Relaxed structures: CrCo2Si

In CrCo2Si, one Cr atom in 8 was replaced by Mn, Fe or Nb. All runs used one cell of 32 atoms, in which the atoms and the lattice relaxed.

CrCo2Si (Fm-3m), spin-polarized, relaxed in r2SCAN (VASP):
{"group": "Fm-3m", "cell": {"a": 5.589}, "sites": [["Co", "8c", 0.25, 0.25, 0.25], ["Cr", "4a", 0, 0, 0], ["Si", "4b", 0, 0, 0.5]]}

Mn substituting for Cr in CrCo2Si (Fm-3m), 1 in 8, spin-polarized, relaxed in r2SCAN (VASP):
{"group": "Fm-3m", "cell": {"a": 11.178}, "sites": [["Co", "32f", 0.1251, 0.1251, 0.3749], ["Co", "32f", 0.1252, 0.1252, 0.1252], ["Cr", "4b", 0, 0, 0.5], ["Cr", "24d", 0, 0.25, 0.25], ["Mn", "4a", 0, 0, 0], ["Si", "8c", 0.25, 0.25, 0.25], ["Si", "24e", 0, 0, 0.251]]}

Mn substituting for Cr in CrCo2Si (Fm-3m), 1 in 8, spin-polarized, relaxed in PBEsol (Quantum ESPRESSO):
{"group": "Fm-3m", "cell": {"a": 11.13}, "sites": [["Co", "32f", 0.125, 0.125, 0.125], ["Co", "32f", 0.1253, 0.1253, 0.3747], ["Cr", "4b", 0, 0, 0.5], ["Cr", "24d", 0, 0.25, 0.25], ["Mn", "4a", 0, 0, 0], ["Si", "8c", 0.25, 0.25, 0.25], ["Si", "24e", 0, 0, 0.2506]]}

Fe substituting for Cr in CrCo2Si (Fm-3m), 1 in 8, spin-polarized, relaxed in r2SCAN (VASP):
{"group": "Fm-3m", "cell": {"a": 11.18}, "sites": [["Co", "32f", 0.1239, 0.1239, 0.1239], ["Co", "32f", 0.1253, 0.1253, 0.3747], ["Cr", "4b", 0, 0, 0.5], ["Cr", "24d", 0, 0.25, 0.25], ["Fe", "4a", 0, 0, 0], ["Si", "8c", 0.25, 0.25, 0.25], ["Si", "24e", 0, 0, 0.2523]]}

Fe substituting for Cr in CrCo2Si (Fm-3m), 1 in 8, spin-polarized, relaxed in PBEsol (Quantum ESPRESSO):
{"group": "Fm-3m", "cell": {"a": 11.133}, "sites": [["Co", "32f", 0.1239, 0.1239, 0.1239], ["Co", "32f", 0.1255, 0.1255, 0.3745], ["Cr", "4b", 0, 0, 0.5], ["Cr", "24d", 0, 0.25, 0.25], ["Fe", "4a", 0, 0, 0], ["Si", "8c", 0.25, 0.25, 0.25], ["Si", "24e", 0, 0, 0.2516]]}

Nb substituting for Cr in CrCo2Si (Fm-3m), 1 in 8, spin-polarized, relaxed in r2SCAN (VASP):
{"group": "Fm-3m", "cell": {"a": 11.254}, "sites": [["Co", "32f", 0.1252, 0.1252, 0.3748], ["Co", "32f", 0.1262, 0.1262, 0.1262], ["Cr", "4b", 0, 0, 0.5], ["Cr", "24d", 0, 0.25, 0.25], ["Nb", "4a", 0, 0, 0], ["Si", "8c", 0.25, 0.25, 0.25], ["Si", "24e", 0, 0, 0.2542]]}

Nb substituting for Cr in CrCo2Si (Fm-3m), 1 in 8, spin-polarized, relaxed in PBEsol (Quantum ESPRESSO):
{"group": "Fm-3m", "cell": {"a": 11.204}, "sites": [["Co", "32f", 0.1252, 0.1252, 0.3748], ["Co", "32f", 0.1263, 0.1263, 0.1263], ["Cr", "4b", 0, 0, 0.5], ["Cr", "24d", 0, 0.25, 0.25], ["Nb", "4a", 0, 0, 0], ["Si", "8c", 0.25, 0.25, 0.25], ["Si", "24e", 0, 0, 0.2542]]}
